Relaxed structures: GaAlSb2

Films of GaAlSb2 with (11-20) faces were cut to different thicknesses. Each has the bulk's composition, and bare surfaces. Indices refer to the conventional cell of the ordered crystal (R3m). On the cubic axes of the simpler crystal in which Al and Ga aren't told apart, (11-20) is of the type {110}. The in-plane lattice was held at the bulk's, and all atoms relaxed.

GaAlSb2 (R3m), relaxed in PBE+D3(BJ) (CP2K):
{"group": "R3m", "cell": {"a": 4.354, "c": 21.306}, "sites": [["Al", "3a", 0, 0, 0.9998], ["Ga", "3a", 0, 0, 0.5], ["Sb", "3a", 0, 0, 0.125], ["Sb", "3a", 0, 0, 0.6252]]}

The (11-20) surface of GaAlSb2 (R3m), 4.4 Å film, relaxed in PBE+D3(BJ) (CP2K):
8
Lattice="7.5335 -0.0012 0 -2.5153 7.1096 0 0 0 15.2014" pbc="T T F"
Sb 3.948 2.562 6.197
Sb -1.059 6.051 6.169
Ga 3.575 0.146 7.263
Al 6.084 3.68 7.347
Al 7.342 0.125 7.854
Ga 2.318 3.701 7.938
Sb 0.199 2.497 9.032
Sb 2.69 6.117 9.005

The (11-20) surface of GaAlSb2 (R3m), 6.6 Å film, relaxed in PBE+D3(BJ) (CP2K):
12
Lattice="7.5335 -0.0012 0 -2.5153 7.1096 0 0 0 17.4028" pbc="T T F"
Sb 3.696 2.705 6.24
Sb -1.275 6.259 6.237
Ga 3.607 0.143 6.981
Al 6.048 3.712 6.999
Sb 0.16 2.496 8.701
Ga 2.746 3.346 8.701
Sb 2.742 6.067 8.701
Al -2.201 6.88 8.701
Ga 3.607 0.143 10.422
Al 6.048 3.712 10.404
Sb 3.696 2.705 11.163
Sb -1.275 6.259 11.166

The (11-20) surface of GaAlSb2 (R3m), 8.8 Å film, relaxed in PBE+D3(BJ) (CP2K):
16
Lattice="7.5335 -0.0012 0 -2.5153 7.1096 0 0 0 19.6042" pbc="T T F"
Sb 3.721 2.702 6.201
Sb -1.28 6.237 6.2
Ga 3.527 0.188 7.073
Al 6.012 3.736 7.093
Ga 2.642 3.467 8.55
Al -2.345 6.973 8.553
Sb 0.127 2.546 8.797
Sb 2.644 6.14 8.812
Sb 3.902 2.585 10.792
Sb -1.131 6.101 10.808
Al -1.087 3.418 11.051
Ga 1.385 7.022 11.055
Al 7.269 0.181 12.511
Ga 2.27 3.743 12.531
Sb -0.022 2.683 13.404
Sb 2.463 6.256 13.403
